Relaxed structures: In8P5As3

One point defect at a time was put into In8P5As3: In vacancy (site 3 of 8); In vacancy (site 6 of 8); In interstitial. The perfect cell has 48 atoms. Its lattice was held, and the atoms relaxed.

A neutral In vacancy (site 3 of 8) in In8P5As3 (P3m1), 48-atom cell, spin-polarized, relaxed in r2SCAN:
{"group": "P31m", "cell": {"a": 7.311, "c": 27.746}, "sites": [["As", "1a", 0, 0, 0.031], ["As", "2b", "1/3", "2/3", 0.0316], ["As", "3c", 0, 0.6668, 0.4082], ["As", "3c", 0, 0.7137, 0.6536], ["In", "1a", 0, 0, 0.1267], ["In", "1a", 0, 0, 0.3737], ["In", "1a", 0, 0, 0.8747], ["In", "2b", "1/3", "2/3", 0.1272], ["In", "2b", "1/3", "2/3", 0.3736], ["In", "2b", "1/3", "2/3", 0.629], ["In", "2b", "1/3", "2/3", 0.8721], ["In", "3c", 0, 0.6613, 0.5046], ["In", "3c", 0, 0.6656, 0.9963], ["In", "3c", 0, 0.6668, 0.2504], ["In", "3c", 0, 0.6717, 0.7487], ["P", "1a", 0, 0, 0.2809], ["P", "1a", 0, 0, 0.5289], ["P", "1a", 0, 0, 0.7831], ["P", "2b", "1/3", "2/3", 0.2808], ["P", "2b", "1/3", "2/3", 0.5349], ["P", "2b", "1/3", "2/3", 0.7794], ["P", "3c", 0, 0.665, 0.9041], ["P", "3c", 0, 0.6669, 0.1575]]}

A neutral In vacancy (site 3 of 8) in In8P5As3 (P3m1), 48-atom cell, spin-polarized, relaxed in PBEsol:
{"group": "P31m", "cell": {"a": 7.278, "c": 27.606}, "sites": [["As", "1a", 0, 0, 0.0304], ["As", "2b", "1/3", "2/3", 0.0311], ["As", "3c", 0, 0.6687, 0.4099], ["As", "3c", 0, 0.7268, 0.6516], ["In", "1a", 0, 0, 0.1265], ["In", "1a", 0, 0, 0.3734], ["In", "1a", 0, 0, 0.874], ["In", "2b", "1/3", "2/3", 0.1269], ["In", "2b", "1/3", "2/3", 0.3749], ["In", "2b", "1/3", "2/3", 0.6281], ["In", "2b", "1/3", "2/3", 0.8705], ["In", "3c", 0, 0.6655, 0.9954], ["In", "3c", 0, 0.6661, 0.2506], ["In", "3c", 0, 0.6729, 0.747], ["In", "3c", 0, 0.6762, 0.5074], ["P", "1a", 0, 0, 0.2807], ["P", "1a", 0, 0, 0.5428], ["P", "1a", 0, 0, 0.7822], ["P", "2b", "1/3", "2/3", 0.2816], ["P", "2b", "1/3", "2/3", 0.5341], ["P", "2b", "1/3", "2/3", 0.7775], ["P", "3c", 0, 0.6645, 0.903], ["P", "3c", 0, 0.6667, 0.1575]]}

A neutral In vacancy (site 6 of 8) in In8P5As3 (P3m1), 48-atom cell, spin-polarized, relaxed in r2SCAN:
{"group": "P31m", "cell": {"a": 7.311, "c": 27.746}, "sites": [["As", "1a", 0, 0, 0.42], ["As", "1a", 0, 0, 0.6562], ["As", "2b", "1/3", "2/3", 0.4055], ["As", "2b", "1/3", "2/3", 0.6552], ["As", "3c", 0, 0.3338, 0.0323], ["In", "1a", 0, 0, 0.2498], ["In", "1a", 0, 0, 0.7513], ["In", "1a", 0, 0, 0.9978], ["In", "2b", "1/3", "2/3", 0.2523], ["In", "2b", "1/3", "2/3", 0.5015], ["In", "2b", "1/3", "2/3", 0.7507], ["In", "2b", "1/3", "2/3", 0.9975], ["In", "3c", 0, 0.3171, 0.3749], ["In", "3c", 0, 0.3316, 0.6188], ["In", "3c", 0, 0.3334, 0.8744], ["In", "3c", 0, 0.3346, 0.1281], ["P", "1a", 0, 0, 0.1571], ["P", "1a", 0, 0, 0.9052], ["P", "2b", "1/3", "2/3", 0.1588], ["P", "2b", "1/3", "2/3", 0.905], ["P", "3c", 0, 0.3253, 0.5277], ["P", "3c", 0, 0.3304, 0.2815], ["P", "3c", 0, 0.3336, 0.7817]]}

A neutral In vacancy (site 6 of 8) in In8P5As3 (P3m1), 48-atom cell, spin-polarized, relaxed in PBEsol (doubtful):
{"group": "P31m", "cell": {"a": 7.278, "c": 27.606}, "sites": [["As", "1a", 0, 0, 0.4281], ["As", "1a", 0, 0, 0.6558], ["As", "2b", "1/3", "2/3", 0.406], ["As", "2b", "1/3", "2/3", 0.6541], ["As", "3c", 0, 0.3339, 0.0325], ["In", "1a", 0, 0, 0.2499], ["In", "1a", 0, 0, 0.751], ["In", "1a", 0, 0, 0.9976], ["In", "2b", "1/3", "2/3", 0.2533], ["In", "2b", "1/3", "2/3", 0.5021], ["In", "2b", "1/3", "2/3", 0.7499], ["In", "2b", "1/3", "2/3", 0.9973], ["In", "3c", 0, 0.3078, 0.3757], ["In", "3c", 0, 0.3313, 0.6167], ["In", "3c", 0, 0.3334, 0.874], ["In", "3c", 0, 0.3351, 0.1287], ["P", "1a", 0, 0, 0.1571], ["P", "1a", 0, 0, 0.9048], ["P", "2b", "1/3", "2/3", 0.1595], ["P", "2b", "1/3", "2/3", 0.9047], ["P", "3c", 0, 0.3121, 0.5258], ["P", "3c", 0, 0.3296, 0.2824], ["P", "3c", 0, 0.3339, 0.7812]]}

A neutral In interstitial in In8P5As3 (P3m1), 48-atom cell, relaxed in r2SCAN:
{"group": "P31m", "cell": {"a": 7.311, "c": 27.746}, "sites": [["As", "3c", 0, 0.3367, 0.6593], ["As", "3c", 0, 0.3445, 0.4058], ["As", "3c", 0, 0.6668, 0.0307], ["In", "1a", 0, 0, 0.4551], ["In", "3c", 0, 0.3334, 0.2466], ["In", "3c", 0, 0.3334, 0.9973], ["In", "3c", 0, 0.334, 0.7546], ["In", "3c", 0, 0.3673, 0.5058], ["In", "3c", 0, 0.6669, 0.1255], ["In", "3c", 0, 0.667, 0.876], ["In", "3c", 0, 0.6711, 0.6267], ["In", "3c", 0, 0.6736, 0.3676], ["P", "3c", 0, 0.3336, 0.9052], ["P", "3c", 0, 0.3337, 0.1547], ["P", "3c", 0, 0.6672, 0.7835], ["P", "3c", 0, 0.6677, 0.2762], ["P", "3c", 0, 0.693, 0.5339]]}

A neutral In interstitial in In8P5As3 (P3m1), 48-atom cell, relaxed in PBEsol:
{"group": "P31m", "cell": {"a": 7.278, "c": 27.606}, "sites": [["As", "3c", 0, 0.3378, 0.6591], ["As", "3c", 0, 0.3452, 0.4061], ["As", "3c", 0, 0.6669, 0.0307], ["In", "1a", 0, 0, 0.4565], ["In", "3c", 0, 0.3335, 0.2469], ["In", "3c", 0, 0.3335, 0.9971], ["In", "3c", 0, 0.3342, 0.7546], ["In", "3c", 0, 0.3742, 0.5056], ["In", "3c", 0, 0.667, 0.1257], ["In", "3c", 0, 0.667, 0.8759], ["In", "3c", 0, 0.6723, 0.6263], ["In", "3c", 0, 0.6753, 0.368], ["P", "3c", 0, 0.3336, 0.905], ["P", "3c", 0, 0.3338, 0.1549], ["P", "3c", 0, 0.6673, 0.7833], ["P", "3c", 0, 0.6677, 0.2764], ["P", "3c", 0, 0.7008, 0.5335]]}
